Relaxed structures: CoPdNi2

Biaxial strain was applied to CoPdNi2 in the (0001) plane. Positive strain is tensile. Indices refer to the conventional cell of the ordered crystal (R3m). The atoms and the rest of the lattice relaxed, so that the only stress is the imposed one.

CoPdNi2 (R3m), spin-polarized, relaxed in r2SCAN:
{"group": "R3m", "cell": {"a": 2.578, "c": 24.718}, "sites": [["Co", "3a", 0, 0, 0], ["Ni", "3a", 0, 0, 0.2553], ["Ni", "3a", 0, 0, 0.4112], ["Pd", "3a", 0, 0, 0.8333]]}

CoPdNi2 (R3m), spin-polarized, relaxed in HSE06:
{"group": "R3m", "cell": {"a": 2.654, "c": 25.23}, "sites": [["Co", "3a", 0, 0, 0.9999], ["Ni", "3a", 0, 0, 0.2535], ["Ni", "3a", 0, 0, 0.4131], ["Pd", "3a", 0, 0, 0.8332]]}

CoPdNi2 (R3m), -1.2% biaxial strain in the (0001) plane, spin-polarized, relaxed in r2SCAN:
{"group": "R3m", "cell": {"a": 2.547, "c": 24.934}, "sites": [["Co", "3a", 0, 0, 0], ["Ni", "3a", 0, 0, 0.2553], ["Ni", "3a", 0, 0, 0.4112], ["Pd", "3a", 0, 0, 0.8332]]}

CoPdNi2 (R3m), -1.2% biaxial strain in the (0001) plane, spin-polarized, relaxed in PBEsol:
{"group": "R3m", "cell": {"a": 2.537, "c": 24.678}, "sites": [["Co", "3a", 0, 0, 0], ["Ni", "3a", 0, 0, 0.5887], ["Ni", "3a", 0, 0, 0.7447], ["Pd", "3a", 0, 0, 0.1668]]}

CoPdNi2 (R3m), -1.2% biaxial strain in the (0001) plane, spin-polarized, relaxed in HSE06:
{"group": "R3m", "cell": {"a": 2.667, "c": 25.144}, "sites": [["Co", "3a", 0, 0, 0.0001], ["Ni", "3a", 0, 0, 0.5869], ["Ni", "3a", 0, 0, 0.7465], ["Pd", "3a", 0, 0, 0.1667]]}

CoPdNi2 (R3m), +1.2% biaxial strain in the (0001) plane, spin-polarized, relaxed in r2SCAN:
{"group": "R3m", "cell": {"a": 2.609, "c": 24.496}, "sites": [["Co", "3a", 0, 0, 0], ["Ni", "3a", 0, 0, 0.5888], ["Ni", "3a", 0, 0, 0.7446], ["Pd", "3a", 0, 0, 0.1667]]}

CoPdNi2 (R3m), +1.2% biaxial strain in the (0001) plane, spin-polarized, relaxed in PBEsol:
{"group": "R3m", "cell": {"a": 2.599, "c": 24.26}, "sites": [["Co", "3a", 0, 0, 0], ["Ni", "3a", 0, 0, 0.2553], ["Ni", "3a", 0, 0, 0.4112], ["Pd", "3a", 0, 0, 0.8333]]}

CoPdNi2 (R3m), +1.2% biaxial strain in the (0001) plane, spin-polarized, relaxed in HSE06:
{"group": "R3m", "cell": {"a": 2.732, "c": 24.721}, "sites": [["Co", "3a", 0, 0, 0.0002], ["Ni", "3a", 0, 0, 0.5869], ["Ni", "3a", 0, 0, 0.7464], ["Pd", "3a", 0, 0, 0.1667]]}

CoPdNi2 (R3m), +2.4% biaxial strain in the (0001) plane, spin-polarized, relaxed in r2SCAN:
{"group": "R3m", "cell": {"a": 2.64, "c": 24.269}, "sites": [["Co", "3a", 0, 0, 0], ["Ni", "3a", 0, 0, 0.2554], ["Ni", "3a", 0, 0, 0.4111], ["Pd", "3a", 0, 0, 0.8333]]}

CoPdNi2 (R3m), +2.4% biaxial strain in the (0001) plane, spin-polarized, relaxed in PBEsol:
{"group": "R3m", "cell": {"a": 2.63, "c": 24.049}, "sites": [["Co", "3a", 0, 0, 0.9999], ["Ni", "3a", 0, 0, 0.2554], ["Ni", "3a", 0, 0, 0.4111], ["Pd", "3a", 0, 0, 0.8334]]}

CoPdNi2 (R3m), +2.4% biaxial strain in the (0001) plane, spin-polarized, relaxed in HSE06:
{"group": "R3m", "cell": {"a": 2.764, "c": 24.175}, "sites": [["Co", "3a", 0, 0, 0.0009], ["Ni", "3a", 0, 0, 0.5869], ["Ni", "3a", 0, 0, 0.7457], ["Pd", "3a", 0, 0, 0.1667]]}

CoPdNi2 (R3m), +2.4% biaxial strain in the (0001) plane, spin-polarized, relaxed in HISS (doubtful: the run may have ended in a false, metastable or unconverged electronic or spin state):
{"group": "R3m", "cell": {"a": 2.718, "c": 25.327}, "sites": [["Co", "3a", 0, 0, 0.0028], ["Ni", "3a", 0, 0, 0.5838], ["Ni", "3a", 0, 0, 0.7479], ["Pd", "3a", 0, 0, 0.1657]]}

CoPdNi2 (R3m), +2.4% biaxial strain in the (0001) plane, other dimensions held, spin-polarized, relaxed in r2SCAN:
{"group": "R3m", "cell": {"a": 2.64, "c": 24.717}, "sites": [["Co", "3a", 0, 0, 0], ["Ni", "3a", 0, 0, 0.2555], ["Ni", "3a", 0, 0, 0.411], ["Pd", "3a", 0, 0, 0.8333]]}

CoPdNi2 (R3m), +2.4% biaxial strain in the (0001) plane, other dimensions held, spin-polarized, relaxed in PBEsol:
{"group": "R3m", "cell": {"a": 2.63, "c": 24.471}, "sites": [["Co", "3a", 0, 0, 0.9999], ["Ni", "3a", 0, 0, 0.2555], ["Ni", "3a", 0, 0, 0.4111], ["Pd", "3a", 0, 0, 0.8333]]}

CoPdNi2 (R3m), +2.4% biaxial strain in the (0001) plane, other dimensions held, spin-polarized, relaxed in HSE06:
{"group": "R3m", "cell": {"a": 2.764, "c": 24.694}, "sites": [["Co", "3a", 0, 0, 0.0002], ["Ni", "3a", 0, 0, 0.5868], ["Ni", "3a", 0, 0, 0.7465], ["Pd", "3a", 0, 0, 0.1667]]}
